Relaxed structures: ZrTaIr2Si2

Films of ZrTaIr2Si2 with (100) faces were cut to different thicknesses. Each has the bulk's composition, and bare surfaces. Indices refer to the conventional cell of the ordered crystal (Pmn21). The in-plane lattice was held at the bulk's, and all atoms relaxed.

ZrTaIr2Si2 (Pmn21), relaxed in PBE:
{"group": "Pmn2_1", "cell": {"a": 3.884, "b": 6.496, "c": 7.387}, "sites": [["Ir", "2a", 0, 0.101, 0.5642], ["Ir", "2a", 0, 0.601, 0.9369], ["Si", "2a", 0, 0.4737, 0.621], ["Si", "2a", 0, 0.9819, 0.8778], ["Ta", "2a", 0, 0.7279, 0.3227], ["Zr", "2a", 0, 0.2292, 0.1774]]}

The (100) surface of ZrTaIr2Si2 (Pmn21), 3.9 Å film, relaxed in PBE:
12
Lattice="6.4957 0 0 0 7.3874 0 0 0 14.9422" pbc="T T F"
Si 0.643 1.457 6.142
Si 3.645 2.862 6.303
Zr 4.6 5.72 6.332
Ir 2.843 0.473 6.492
Ta 1.678 4.715 6.968
Ir 6.027 3.241 7.254
Ir 0.469 6.935 7.688
Ta 4.818 1.021 7.974
Ir 3.653 4.167 8.45
Zr 1.895 2.026 8.61
Si 2.851 6.556 8.639
Si 5.853 5.151 8.8

The (100) surface of ZrTaIr2Si2 (Pmn21), 3.9 Å film, relaxed in r2SCAN:
12
Lattice="6.4781 0 0 0 7.341 0 0 0 14.9422" pbc="T T F"
Si 0.656 1.453 6.187
Si 3.651 2.838 6.321
Zr 4.574 5.682 6.302
Ir 2.842 0.483 6.51
Ta 1.665 4.678 6.948
Ir 6.006 3.217 7.254
Ir 0.473 6.888 7.688
Ta 4.813 1.008 7.994
Ir 3.636 4.153 8.432
Zr 1.904 2.012 8.64
Si 2.827 6.509 8.621
Si 5.822 5.124 8.756

The (100) surface of ZrTaIr2Si2 (Pmn21), 5.8 Å film, relaxed in PBE:
18
Lattice="6.4957 0 0 0 7.3874 0 0 0 16.8844" pbc="T T F"
Si 0.185 0.991 6.338
Si 3.444 2.706 6.368
Ir 2.537 0.406 6.515
Ir 5.839 3.254 6.548
Zr 5.013 6.169 6.562
Ta 1.753 4.862 6.817
Ta 4.854 1.44 8.442
Zr 1.574 2.276 8.442
Ir 3.829 4.299 8.442
Si 6.256 4.503 8.442
Si 3.09 6.678 8.442
Ir 0.571 6.821 8.442
Ta 1.753 4.862 10.068
Ir 5.839 3.254 10.337
Zr 5.013 6.169 10.322
Ir 2.537 0.406 10.37
Si 0.185 0.991 10.546
Si 3.444 2.706 10.517

The (100) surface of ZrTaIr2Si2 (Pmn21), 5.8 Å film, relaxed in r2SCAN:
18
Lattice="6.4781 0 0 0 7.341 0 0 0 16.8844" pbc="T T F"
Si 0.204 1.012 6.345
Si 3.429 2.67 6.387
Ir 2.514 0.375 6.522
Ir 5.787 3.228 6.559
Zr 5.018 6.126 6.562
Ta 1.755 4.862 6.828
Ta 4.853 1.442 8.442
Zr 1.581 2.257 8.442
Ir 3.808 4.292 8.442
Si 6.235 4.449 8.442
Si 3.097 6.654 8.442
Ir 0.571 6.759 8.442
Ta 1.755 4.862 10.056
Ir 5.787 3.228 10.325
Zr 5.018 6.126 10.323
Ir 2.514 0.375 10.363
Si 0.204 1.012 10.539
Si 3.429 2.67 10.498

The (100) surface of ZrTaIr2Si2 (Pmn21), 7.8 Å film, relaxed in PBE:
24
Lattice="6.4957 0 0 0 7.3874 0 0 0 18.8266" pbc="T T F"
Si 3.837 2.317 6.24
Si 0.2 1.094 6.315
Ir 2.51 0.413 6.561
Ir 5.959 3.347 6.556
Zr 4.924 6.204 6.582
Ta 1.617 5.046 6.795
Ir 3.685 4.227 8.048
Ir 0.486 6.84 8.274
Zr 1.551 2.33 8.462
Si 6.202 4.489 8.545
Ta 4.789 1.325 8.576
Si 2.99 6.691 8.577
Si 0.293 0.796 10.282
Si 3.505 2.998 10.25
Ta 1.707 5.018 10.251
Zr 4.944 6.024 10.364
Ir 6.01 3.147 10.552
Ir 2.81 0.533 10.778
Ta 4.879 1.352 12.031
Zr 1.572 2.51 12.245
Ir 3.985 4.107 12.266
Ir 0.537 7.041 12.271
Si 6.296 4.787 12.512
Si 2.658 6.011 12.586

The (100) surface of ZrTaIr2Si2 (Pmn21), 7.8 Å film, relaxed in r2SCAN:
24
Lattice="6.4781 0 0 0 7.341 0 0 0 18.8266" pbc="T T F"
Si 0.332 1.145 6.294
Si 3.808 2.315 6.288
Ir 2.547 0.395 6.567
Ir 5.925 3.282 6.581
Zr 4.871 6.125 6.577
Ta 1.584 5.009 6.815
Ir 3.666 4.212 8.046
Ir 0.439 6.817 8.219
Zr 1.574 2.32 8.501
Si 6.161 4.437 8.548
Ta 4.795 1.321 8.616
Si 2.949 6.668 8.58
Si 3.529 2.998 10.246
Ta 1.683 4.991 10.211
Si 0.318 0.767 10.278
Zr 4.904 5.991 10.326
Ir 6.04 3.147 10.608
Ir 2.812 0.541 10.781
Ta 4.894 1.338 12.011
Ir 0.553 6.952 12.246
Zr 1.607 2.455 12.25
Ir 3.931 4.065 12.259
Si 6.146 4.816 12.533
Si 2.671 5.985 12.539
